Relaxed structures: SiS2

In SiS2, one Si atom in 8 was replaced by V, Fe or Nb. All runs used one cell of 24 atoms, in which the atoms and the lattice relaxed.

SiS2 (I-42d), relaxed in LDA+U (our DFT code):
{"group": "I-42d", "cell": {"a": 5.376, "c": 8.606}, "sites": [["S", "8d", 0.2329, 0.25, 0.125], ["Si", "4a", 0, 0, 0]]}

SiS2 (I-42d), relaxed in r2SCAN+rVV10 (our DFT code):
{"group": "I-42d", "cell": {"a": 5.464, "c": 8.721}, "sites": [["S", "8d", 0.2248, 0.25, 0.125], ["Si", "4a", 0, 0, 0]]}

V substituting for Si in SiS2 (I-42d), 1 in 8, spin-polarized, relaxed in HSE06 (our DFT code):
{"group": "I-4", "cell": {"a": 7.905, "c": 17.687}, "sites": [["S", "8g", 0.0139, 0.2649, 0.8097], ["S", "8g", 0.019, 0.7697, 0.0627], ["S", "8g", 0.0203, 0.7655, 0.5671], ["S", "8g", 0.0222, 0.2698, 0.3122], ["Si", "2a", 0, 0, 0], ["Si", "2c", 0, 0.5, 0.25], ["Si", "2d", 0, 0.5, 0.75], ["Si", "8g", 0.2439, 0.2474, 0.8727], ["V", "2b", 0, 0, 0.5]]}

V substituting for Si in SiS2 (I-42d), 1 in 8, spin-polarized, relaxed in PBEsol (GPAW):
{"group": "I-4", "cell": {"a": 7.733, "c": 17.646}, "sites": [["S", "8g", 0.0074, 0.258, 0.8097], ["S", "8g", 0.0114, 0.7625, 0.0626], ["S", "8g", 0.0136, 0.7592, 0.566], ["S", "8g", 0.0149, 0.263, 0.3125], ["Si", "2a", 0, 0, 0], ["Si", "2c", 0, 0.5, 0.25], ["Si", "2d", 0, 0.5, 0.75], ["Si", "8g", 0.2442, 0.2472, 0.8731], ["V", "2b", 0, 0, 0.5]]}

V substituting for Si in SiS2 (I-42d), 1 in 8, spin-polarized, relaxed in r2SCAN (our DFT code):
{"group": "I-4", "cell": {"a": 7.835, "c": 17.762}, "sites": [["S", "8g", 0.0118, 0.2626, 0.8096], ["S", "8g", 0.0165, 0.7675, 0.0627], ["S", "8g", 0.0183, 0.7626, 0.567], ["S", "8g", 0.0199, 0.2678, 0.3124], ["Si", "2a", 0, 0, 0], ["Si", "2c", 0, 0.5, 0.25], ["Si", "2d", 0, 0.5, 0.75], ["Si", "8g", 0.2438, 0.2472, 0.8728], ["V", "2b", 0, 0, 0.5]]}

V substituting for Si in SiS2 (I-42d), 1 in 8, spin-polarized, relaxed in LDA+U (our DFT code):
{"group": "I-4", "cell": {"a": 7.519, "c": 17.728}, "sites": [["S", "8g", 0.0039, 0.2535, 0.8095], ["S", "8g", 0.0071, 0.7585, 0.0627], ["S", "8g", 0.0093, 0.753, 0.5665], ["S", "8g", 0.0106, 0.2591, 0.3127], ["Si", "2a", 0, 0, 0], ["Si", "2c", 0, 0.5, 0.25], ["Si", "2d", 0, 0.5, 0.75], ["Si", "8g", 0.2442, 0.2471, 0.8732], ["V", "2b", 0, 0, 0.5]]}

V substituting for Si in SiS2 (I-42d), 1 in 8, spin-polarized, relaxed in r2SCAN+rVV10 (our DFT code):
{"group": "I-4", "cell": {"a": 7.682, "c": 17.859}, "sites": [["S", "8g", 0.0083, 0.2584, 0.8097], ["S", "8g", 0.0122, 0.7633, 0.0627], ["S", "8g", 0.0141, 0.7582, 0.5667], ["S", "8g", 0.0155, 0.2638, 0.3126], ["Si", "2a", 0, 0, 0], ["Si", "2c", 0, 0.5, 0.25], ["Si", "2d", 0, 0.5, 0.75], ["Si", "8g", 0.2441, 0.2471, 0.873], ["V", "2b", 0, 0, 0.5]]}

V substituting for Si in SiS2 (I-42d), 1 in 8, spin-polarized, relaxed in mBEEF (VASP):
{"group": "I-4", "cell": {"a": 7.988, "c": 17.739}, "sites": [["S", "8g", 0.0168, 0.2684, 0.8093], ["S", "8g", 0.0229, 0.774, 0.0628], ["S", "8g", 0.0251, 0.7673, 0.5679], ["S", "8g", 0.0271, 0.2741, 0.3122], ["Si", "2a", 0, 0, 0], ["Si", "2c", 0, 0.5, 0.25], ["Si", "2d", 0, 0.5, 0.75], ["Si", "8g", 0.2427, 0.2469, 0.8723], ["V", "2b", 0, 0, 0.5]]}

Fe substituting for Si in SiS2 (I-42d), 1 in 8, spin-polarized, relaxed in HSE06 (our DFT code):
{"group": "I-4", "cell": {"a": 7.992, "c": 17.157}, "sites": [["Fe", "2b", 0, 0, 0.5], ["S", "8g", 0.0143, 0.7715, 0.0639], ["S", "8g", 0.0153, 0.2679, 0.8113], ["S", "8g", 0.0243, 0.2696, 0.3127], ["S", "8g", 0.0292, 0.754, 0.5584], ["Si", "2a", 0, 0, 0], ["Si", "2c", 0, 0.5, 0.25], ["Si", "2d", 0, 0.5, 0.75], ["Si", "8g", 0.2443, 0.2467, 0.8754]]}

Fe substituting for Si in SiS2 (I-42d), 1 in 8, spin-polarized, relaxed in PBEsol (GPAW):
{"group": "I-4", "cell": {"a": 7.802, "c": 17.055}, "sites": [["Fe", "2b", 0, 0, 0.5], ["S", "8g", 0.0083, 0.7632, 0.0634], ["S", "8g", 0.0086, 0.2614, 0.8121], ["S", "8g", 0.0162, 0.2616, 0.3129], ["S", "8g", 0.0218, 0.7491, 0.5553], ["Si", "2a", 0, 0, 0], ["Si", "2c", 0, 0.5, 0.25], ["Si", "2d", 0, 0.5, 0.75], ["Si", "8g", 0.2455, 0.2491, 0.8762]]}

Fe substituting for Si in SiS2 (I-42d), 1 in 8, spin-polarized, relaxed in r2SCAN (our DFT code):
{"group": "I-4", "cell": {"a": 7.915, "c": 17.226}, "sites": [["Fe", "2b", 0, 0, 0.5], ["S", "8g", 0.013, 0.7689, 0.0636], ["S", "8g", 0.0135, 0.2658, 0.8115], ["S", "8g", 0.0214, 0.2671, 0.3128], ["S", "8g", 0.0262, 0.7533, 0.558], ["Si", "2a", 0, 0, 0], ["Si", "2c", 0, 0.5, 0.25], ["Si", "2d", 0, 0.5, 0.75], ["Si", "8g", 0.245, 0.2478, 0.8756]]}

Fe substituting for Si in SiS2 (I-42d), 1 in 8, spin-polarized, relaxed in LDA+U (our DFT code):
{"group": "I-4", "cell": {"a": 7.53, "c": 17.424}, "sites": [["Fe", "2b", 0, 0, 0.5], ["S", "8g", 0.0017, 0.255, 0.811], ["S", "8g", 0.0041, 0.759, 0.0636], ["S", "8g", 0.0126, 0.7407, 0.561], ["S", "8g", 0.0128, 0.257, 0.3128], ["Si", "2a", 0, 0, 0], ["Si", "2c", 0, 0.5, 0.25], ["Si", "2d", 0, 0.5, 0.75], ["Si", "8g", 0.2433, 0.2495, 0.8756]]}

Fe substituting for Si in SiS2 (I-42d), 1 in 8, spin-polarized, relaxed in r2SCAN+rVV10 (our DFT code):
{"group": "I-4", "cell": {"a": 7.773, "c": 17.281}, "sites": [["Fe", "2b", 0, 0, 0.5], ["S", "8g", 0.0098, 0.2621, 0.8116], ["S", "8g", 0.0099, 0.7649, 0.0635], ["S", "8g", 0.0172, 0.2631, 0.3129], ["S", "8g", 0.021, 0.7494, 0.5583], ["Si", "2a", 0, 0, 0], ["Si", "2c", 0, 0.5, 0.25], ["Si", "2d", 0, 0.5, 0.75], ["Si", "8g", 0.2452, 0.2486, 0.8757]]}

Fe substituting for Si in SiS2 (I-42d), 1 in 8, spin-polarized, relaxed in mBEEF (VASP):
{"group": "I-4", "cell": {"a": 8.065, "c": 17.214}, "sites": [["Fe", "2b", 0, 0, 0.5], ["S", "8g", 0.0186, 0.7752, 0.0638], ["S", "8g", 0.0194, 0.2718, 0.8113], ["S", "8g", 0.0277, 0.2736, 0.3127], ["S", "8g", 0.0332, 0.7595, 0.5586], ["Si", "2a", 0, 0, 0], ["Si", "2c", 0, 0.5, 0.25], ["Si", "2d", 0, 0.5, 0.75], ["Si", "8g", 0.2446, 0.2469, 0.8753]]}

Nb substituting for Si in SiS2 (I-42d), 1 in 8, spin-polarized, relaxed in HSE06 (our DFT code):
{"group": "I-4", "cell": {"a": 7.972, "c": 17.786}, "sites": [["Nb", "2b", 0, 0, 0.5], ["S", "8g", 0.0111, 0.2635, 0.8071], ["S", "8g", 0.02, 0.7731, 0.0635], ["S", "8g", 0.0234, 0.7554, 0.5706], ["S", "8g", 0.0279, 0.2724, 0.3122], ["Si", "2a", 0, 0, 0], ["Si", "2c", 0, 0.5, 0.25], ["Si", "2d", 0, 0.5, 0.75], ["Si", "8g", 0.2374, 0.2447, 0.8707]]}

Nb substituting for Si in SiS2 (I-42d), 1 in 8, spin-polarized, relaxed in PBEsol (GPAW):
{"group": "I-4", "cell": {"a": 7.806, "c": 17.704}, "sites": [["Nb", "2b", 0, 0, 0.5], ["S", "8g", 0.0053, 0.2566, 0.807], ["S", "8g", 0.0125, 0.7658, 0.0633], ["S", "8g", 0.0168, 0.7496, 0.5695], ["S", "8g", 0.0201, 0.2656, 0.3126], ["Si", "2a", 0, 0, 0], ["Si", "2c", 0, 0.5, 0.25], ["Si", "2d", 0, 0.5, 0.75], ["Si", "8g", 0.2382, 0.2443, 0.8711]]}

Nb substituting for Si in SiS2 (I-42d), 1 in 8, spin-polarized, relaxed in r2SCAN (our DFT code):
{"group": "I-4", "cell": {"a": 7.898, "c": 17.863}, "sites": [["Nb", "2b", 0, 0, 0.5], ["S", "8g", 0.0094, 0.2609, 0.807], ["S", "8g", 0.0174, 0.7707, 0.0634], ["S", "8g", 0.0213, 0.7524, 0.5704], ["S", "8g", 0.0251, 0.2703, 0.3124], ["Si", "2a", 0, 0, 0], ["Si", "2c", 0, 0.5, 0.25], ["Si", "2d", 0, 0.5, 0.75], ["Si", "8g", 0.2376, 0.2444, 0.8709]]}

Nb substituting for Si in SiS2 (I-42d), 1 in 8, spin-polarized, relaxed in LDA+U (our DFT code):
{"group": "I-4", "cell": {"a": 7.583, "c": 17.785}, "sites": [["Nb", "2b", 0, 0, 0.5], ["S", "8g", 0.0017, 0.2518, 0.8068], ["S", "8g", 0.0077, 0.7616, 0.0633], ["S", "8g", 0.0132, 0.7436, 0.5691], ["S", "8g", 0.0154, 0.2616, 0.313], ["Si", "2a", 0, 0, 0], ["Si", "2c", 0, 0.5, 0.25], ["Si", "2d", 0, 0.5, 0.75], ["Si", "8g", 0.2382, 0.2436, 0.8713]]}

Nb substituting for Si in SiS2 (I-42d), 1 in 8, spin-polarized, relaxed in r2SCAN+rVV10 (our DFT code):
{"group": "I-4", "cell": {"a": 7.743, "c": 17.951}, "sites": [["Nb", "2b", 0, 0, 0.5], ["S", "8g", 0.0063, 0.2565, 0.8068], ["S", "8g", 0.0131, 0.7664, 0.0633], ["S", "8g", 0.0171, 0.7476, 0.5702], ["S", "8g", 0.0202, 0.2664, 0.3128], ["Si", "2a", 0, 0, 0], ["Si", "2c", 0, 0.5, 0.25], ["Si", "2d", 0, 0.5, 0.75], ["Si", "8g", 0.2381, 0.2441, 0.8711]]}

Nb substituting for Si in SiS2 (I-42d), 1 in 8, spin-polarized, relaxed in mBEEF (VASP):
{"group": "I-4", "cell": {"a": 8.04, "c": 17.84}, "sites": [["Nb", "2b", 0, 0, 0.5], ["S", "8g", 0.0143, 0.267, 0.8072], ["S", "8g", 0.0236, 0.7767, 0.0634], ["S", "8g", 0.0272, 0.7591, 0.571], ["S", "8g", 0.0317, 0.2762, 0.3121], ["Si", "2a", 0, 0, 0], ["Si", "2c", 0, 0.5, 0.25], ["Si", "2d", 0, 0.5, 0.75], ["Si", "8g", 0.2372, 0.2445, 0.8706]]}
